PbGeSeS3 (P1)

This crystal was built from SnGeS4 (I-4; itself made from GeS2 by substitution) by replacing 25% of the S by Se in an ordered pattern, then replacing Sn by Pb.

Method
PBEsol: plane-wave DFT (GPAW), gave the structure
HSE06@PBE: hybrid DFT (GPAW), at the PBEsol geometry
PET-MAD-S 1.6: machine-learned potential, relaxed for itself
GLLB-SC: DFT with a model potential (GPAW), at the PBEsol geometry

Computing times, on virtual CPUs of a shared server
Method | k-points | One run
PBEsol (GPAW) | 5×5×7 | 3.4 min on 2 CPUs
GLLB-SC (GPAW) | 5×5×7 | 2.2 min on 2 CPUs
HSE06@PBE (GPAW) | 3×3×4 | 2.1 min on 2 CPUs
PET-MAD-S 1.6 | n/a | under 1 s on 1 CPU
One run is the wall time to compute the 6-atom cell from scratch, at fixed geometry with those k-points, plus any analysis of its bands, orbitals and charges, which differs between methods.

The HSE06@PBE k-mesh misses a band edge, which was reached by a step of 0.60 eV along the PBEsol bands. Spin-orbit coupling is left out of the properties listed below, though the crystal holds Pb. The formation energy's elemental references include the S8 molecule.

Structure
The crystal is triclinic (P1). Its primitive cell in POSCAR format:
PbGeSeS3
1.0
-3.8082 -1.2063 -4.9535
-3.8219 5.2256 -0.1783
6.3589 -0.1152 0.1542
Se S Ge Pb
1 3 1 1
Direct
0.5975 0.666 0.5058
0.339 0.8593 0.9647
0.1448 0.098 0.4791
0.9127 0.3735 0.0464
0.005 0.0033 0.005
0.751 0.2499 0.4988

Ge has 3 S at 2.23 and 1 Se at 2.36 Å; Pb has 3 S at 2.53 and 1 Se at 2.64 Å.

Properties
Band gap (eV): PBEsol gives 0.66, HSE06@PBE gives 1.46, GLLB-SC gives 1.53
Formation energy (eV/atom): PBEsol gives −0.151, PET-MAD-S 1.6 gives −0.254
Volume per atom (Å³): PBEsol gives 26.68, PET-MAD-S 1.6 gives 28.64
Bulk modulus (GPa): PET-MAD-S 1.6 gives 17

In PBEsol the gap is nearly direct; the valence edge is mainly S p and Se p; the conduction edge is mainly S p and Pb s.

Stability
At 0 K, PET-MAD-S 1.6 finds no imaginary vibration in a supercell of 48 atoms.